Crystal record: NaCu2CrF7 (C2/c)

The starting structure is that of NaCu3F7 (C2/c), with the Cu on one of its sites replaced by Cr.

Method
VASP relaxed the atoms and the lattice in PBE+U, with PBE PAW potentials (F, Na_pv, Cr_pv, Cu), a 520 eV cutoff, Gaussian smearing of 0.05 eV, U = 3.7 eV on Cr d and 4×4×4 k-points along the computed cell's own vectors. r2SCAN was run once at that geometry, with no U, from the same starting spins. Its potential for Cr has the 3p shell in the core. The spins are collinear and spin–orbit coupling is left out, so no moment has an orbital part. An atom's moment is the part within a sphere round it, so the atoms' moments needn't add up to the cell's. In a test, such moments on V to Ni lay typically 0.2 to 0.4 μB from measured ordered moments. In a test, a search of spin orders like the one below ended with antiparallel spins for three in four known antiferromagnets, and with parallel ones for seven in eight ferromagnets.

Computing times, on virtual CPUs of a shared Intel Xeon server
Method | k-points | Work | Runs | Total CPU time
PBE+U (VASP) | 4×4×4 | 1 cell of 22 atoms, relaxed | 5 | 10 h
r2SCAN (VASP) | 4×4×4 | 1 cell of 22 atoms, fixed geometry | 1 | 2.8 h
A total includes any relaxation, mostly from another method's geometry, and further runs for band edges, spin states, other properties or references, whose cells and meshes can differ.

In a metal, r2SCAN tends to overstate moments. The PBE+U formation energy is against the pure elements, each relaxed by the same method but with no U on Cr. It includes the fitted corrections of Wang et al. (2021) that the Materials Project uses: −0.462 eV for each F and −1.999 eV for each Cr. In a test on known compounds, such values lay typically 0.05 eV per atom from measured enthalpies, and over 0.18 in one case of ten. It doesn't show whether the crystal is stable against other compounds.

Structure
The crystal is monoclinic (C2/c). Its 22-atom cell in JSON:
{"lattice_angstrom": [[6.2795, -3.6925, -0.0768], [6.2795, 3.6925, -0.0768], [-3.747, 0.0, 6.1945]], "species": ["F", "F", "F", "F", "F", "F", "F", "F", "F", "F", "F", "F", "F", "F", "Na", "Na", "Cr", "Cr", "Cu", "Cu", "Cu", "Cu"], "fractional": [[0.8904, 0.1096, 0.25], [0.1096, 0.8904, 0.75], [0.3208, 0.3221, 0.0789], [0.6779, 0.6792, 0.4211], [0.6792, 0.6779, 0.9211], [0.3221, 0.3208, 0.5789], [0.3813, 0.9555, 0.1871], [0.0445, 0.6187, 0.3129], [0.1154, 0.6892, 0.9982], [0.3108, 0.8846, 0.5018], [0.8846, 0.3108, 0.0018], [0.6892, 0.1154, 0.4982], [0.9555, 0.3813, 0.6871], [0.6187, 0.0445, 0.8129], [0.5, 0.5, 0.0], [0.5, 0.5, 0.5], [0.5, 0.0, 0.5], [0.0, 0.5, 0.0], [0.0, 0.0, 0.5], [0.0, 0.0, 0.0], [0.0, 0.5, 0.5], [0.5, 0.0, 0.0]]}

Spin moments in μB, in the same order of atoms:
PBE+U: 0.06 0.06 0.01 0.01 0.01 0.01 0.01 0.01 0.02 0.02 0.02 0.02 0.01 0.01 0.00 0.00 2.95 2.95 0.50 0.50 0.30 0.30
r2SCAN: 0.06 0.06 0.01 0.01 0.01 0.01 0.02 0.02 0.03 0.03 0.03 0.03 0.02 0.02 0.00 0.00 2.89 2.89 0.54 0.54 0.30 0.30

Results
Net spin moment of the 22-atom cell: PBE+U gives 8.00 μB, r2SCAN gives 8.00 μB
Formation energy: PBE+U gives −2.393 eV/atom
Volume: PBE+U gives 12.96 Å³ per atom

In PBE+U the state given has parallel spins, and no gap or one of under 0.1 eV. Its spins started with sizes of 4 μB on Cr and 1 μB on Cu. The crystal was first relaxed from a start with parallel spins, and two other patterns of signs were then tried at that geometry. The first state is the one given. The nearest other had antiparallel spins that don't cancel, with a net moment of 4.70 μB for this cell, and lay 16 meV per atom of Cr or Cu above it. An order that wasn't tried may lie lower. The relaxation kept the symmetry of the atoms and their starting spins. Any distortions of under 0.02 Å were then averaged out.